Crystal record: MgGe3O4 (P4mm)

MgGe3O4 was built from MgSn3O4 (P4mm; itself made from SnO by substitution) by replacing Sn by Ge.

Method
We optimised the atoms and lattice with plane-wave rev-vdW-DF2 in VASP, keeping the symmetry.

Computing times, on virtual CPUs of a shared server
Method | k-points | One run
rev-vdW-DF2 (VASP) | 10×10×4 | 3.3 min on 1 CPU
revTPSS (VASP) | 10×10×4 | 4.2 min on 2 CPUs
One run is the wall time to compute the 8-atom cell from scratch, at fixed geometry with those k-points, plus any analysis of its bands, orbitals and charges, which differs between methods.

A machine-learned potential finds that this structure, once disturbed, distorts and gains at least 141 meV per atom. In rev-vdW-DF2, the valence edge lies off the points of symmetry and was only roughly located, which at times puts the hole mass 10% or more off.

Structure
Tetragonal, P4mm (No. 99), with a = 3.707 Å, c = 8.780 Å
O 2c (0, 1/2, 0.991), 2c (0, 1/2, 0.500)
Mg 1b (1/2, 1/2, 0.437)
Ge 1a (0, 0, 0.101), 1a (0, 0, 0.608), 1b (1/2, 1/2, 0.870)

Mg has 4 O at 1.93 Å; Ge has 4 O at 2.08 to 2.14 Å.

Properties
Property | rev-vdW-DF2
Band gap (eV) | 1.03
Formation energy (eV/atom) | −1.507
Volume per atom (Å³) | 15.08
Harmonic-mean electron mass (m_e) | 0.454
Harmonic-mean hole mass (m_e) | 1.28

In rev-vdW-DF2 the gap is indirect; the valence edge is mainly O p and Ge s; the conduction edge is mainly Ge p and Ge s. Local-orbital LDA in the program SIESTA disagrees on the volume per atom, giving 13.97 Å³.